Crystal record: LiFeCO4 (Pnma)

The starting structure is Materials Project mp-757567.

VASP relaxed the atoms and the lattice in PBE+U, with PBE PAW potentials (Li_sv, C, O, Fe_pv), a 520 eV cutoff, Gaussian smearing of 0.05 eV, U = 5.3 eV on Fe d and 3×7×3 k-points along the computed cell's own vectors. r2SCAN was run once at that geometry, with no U, from the same starting spins. The spins are collinear and spin–orbit coupling is left out, so no moment has an orbital part. An atom's moment is the part within a sphere round it, so the atoms' moments needn't add up to the cell's. In a test, such moments on V to Ni lay typically 0.2 to 0.4 μB from measured ordered moments. In a test, a search of spin orders like the one below ended with antiparallel spins for three in four known antiferromagnets, and with parallel ones for seven in eight ferromagnets.

Computing times, on virtual CPUs of a shared server
Method | k-points | Work | Runs | Total CPU time
PBE+U (VASP) | 3×7×3 | 1 cell of 28 atoms, relaxed | 6 | 1.7 h
r2SCAN (VASP) | 3×7×3 | 1 cell of 28 atoms, fixed geometry | 1 | 36 min
A total includes any relaxation, mostly from another method's geometry, and further runs for band edges, spin states, other properties or references, whose cells and meshes can differ.

The PBE+U formation energy is against the pure elements, each relaxed by the same method but with no U on Fe. It includes the fitted corrections of Wang et al. (2021) that the Materials Project uses: −0.687 eV for each O and −2.256 eV for each Fe. In a test on known compounds, such values lay typically 0.05 eV per atom from measured enthalpies, and over 0.18 in one case of ten. It doesn't show whether the crystal is stable against other compounds.

The crystal is orthorhombic (Pnma). Its 28-atom cell in extended XYZ format, in Å:
28
Lattice="9.4281 0 0 0 3.1412 0 0 0 9.3469" pbc="T T T"
Li 8.588 0.785 2.887
Li 5.555 2.356 7.56
Li 3.874 0.785 1.786
Li 0.84 2.356 6.46
C 7.844 0.785 5.9
C 6.298 2.356 1.227
C 3.13 0.785 8.12
C 1.584 2.356 3.447
O 9.414 0.785 1.074
O 9.098 0.785 5.878
O 7.159 0.785 4.744
O 7.154 0.785 7.015
O 6.988 2.356 2.342
O 6.983 2.356 0.071
O 5.044 2.356 1.205
O 4.728 2.356 5.747
O 4.7 0.785 3.6
O 4.384 0.785 8.142
O 2.445 0.785 9.276
O 2.44 0.785 7.005
O 2.274 2.356 2.332
O 2.269 2.356 4.602
O 0.33 2.356 3.469
O 0.014 2.356 8.273
Fe 8.333 0.785 8.736
Fe 5.809 2.356 4.063
Fe 3.619 0.785 5.284
Fe 1.095 2.356 0.611

Spin moments in μB, in the same order of atoms:
PBE+U: 0.00 0.00 0.00 0.00 0.00 0.00 0.00 0.00 −0.12 −0.01 −0.08 0.05 −0.05 0.08 0.01 0.12 −0.12 −0.01 −0.08 0.05 −0.05 0.08 0.01 0.12 4.29 −4.29 4.29 −4.29
r2SCAN: 0.00 0.00 0.00 0.00 −0.01 0.01 −0.01 0.01 −0.17 −0.01 −0.10 0.07 −0.07 0.09 0.01 0.17 −0.17 −0.01 −0.10 0.07 −0.07 0.09 0.01 0.17 4.11 −4.11 4.11 −4.11

Net spin moment of the 28-atom cell: PBE+U gives 0.00 μB, r2SCAN gives 0.00 μB
Formation energy: PBE+U gives −1.923 eV/atom
Volume: PBE+U gives 9.89 Å³ per atom

In PBE+U the state given has antiparallel spins that cancel, and a gap at the computed k-points. Its spins started with sizes of 5 μB on Fe. The crystal was first relaxed from a start with parallel spins, and two other patterns of signs were then tried at that geometry. The lower lay 4 meV per atom of Fe below the first state, so it was relaxed in its turn and is the one given. The first had parallel spins, with a net moment of 20.00 μB for this cell. So small a difference leaves the true order open. The relaxation kept the symmetry of the atoms and their starting spins. Any distortions of under 0.02 Å were then averaged out.